Crystal record: AgCuBi2S2Te2 (C2)

AgCuBi2S2Te2 was built from AgCuIn2Se2Te2 (C2) by replacing Se by S, then replacing In by Bi.

Method
r2SCAN: meta-GGA DFT, gave the structure
HSE06: hybrid DFT, relaxed for itself
PBEsol: plane-wave DFT, relaxed for itself

Computing times, on virtual CPUs of a shared Intel Xeon server
Method | k-points | One run
r2SCAN | 5×5×6 | 4.7 min on 1 CPU
PBEsol | 5×5×6 | 3.4 min on 1 CPU
r2SCAN+D4 | 5×5×6 | 2.9 min on 1 CPU
HSE06 | 3×3×3 | 3.6 min on 1 CPU
HISS | 3×3×3 | 4.2 min on 1 CPU
One run is the wall time to compute the 8-atom cell from scratch, at fixed geometry with those k-points, plus any analysis of its bands, orbitals and charges, which differs between methods. Semilocal runs correct the energies, forces and stresses of HSE06 and HISS for a coarse k-mesh, and a single run's time leaves them out.

A machine-learned potential finds that this structure, once disturbed, distorts and gains at least 7 meV per atom. Spin-orbit coupling is left out of the properties listed below, though the crystal holds Bi and Te. The formation energy's elemental references include the S8 molecule. The HSE06 k-mesh is coarse, which can put its gap about 0.05 eV off.

Structure
Monoclinic, C2 (No. 5), with a = 8.418 Å, b = 11.831 Å, c = 6.242 Å, β = 129.7°
Cu 2b (0, 0.7153, 1/2)
S 4c (0.283, 0.1326, 0.071)
Ag 2a (0, 0.0133, 0)
Bi 2a (0, 0.4974, 0), 2b (0, 0.2030, 1/2)
Te 4c (0.290, 0.3588, 0.549)

Stability
At 0 K, r2SCAN finds no imaginary vibration at the zone centre, though PBEsol finds it unstable against strain.

Properties
Property | r2SCAN | HSE06 | PBEsol
Band gap (eV) | 0.36 | 0.84 | 0.08
Formation energy (eV/atom) | −0.151 | −0.151 | −0.083
Volume per atom (Å³) | 29.90 | 30.13 | 28.77
Harmonic-mean electron mass (m_e) | 0.492 | 0.456 | n/a
Harmonic-mean hole mass (m_e) | 0.64 | 0.56 | n/a
Highest TO phonon at Γ (cm⁻¹) | 271 | n/a | 286

In r2SCAN the gap is indirect; the valence edge is mainly Te p and S p. The machine-learned potential PET-OMAD-S+D3(BJ) has no result, as it relaxes the crystal to another structure.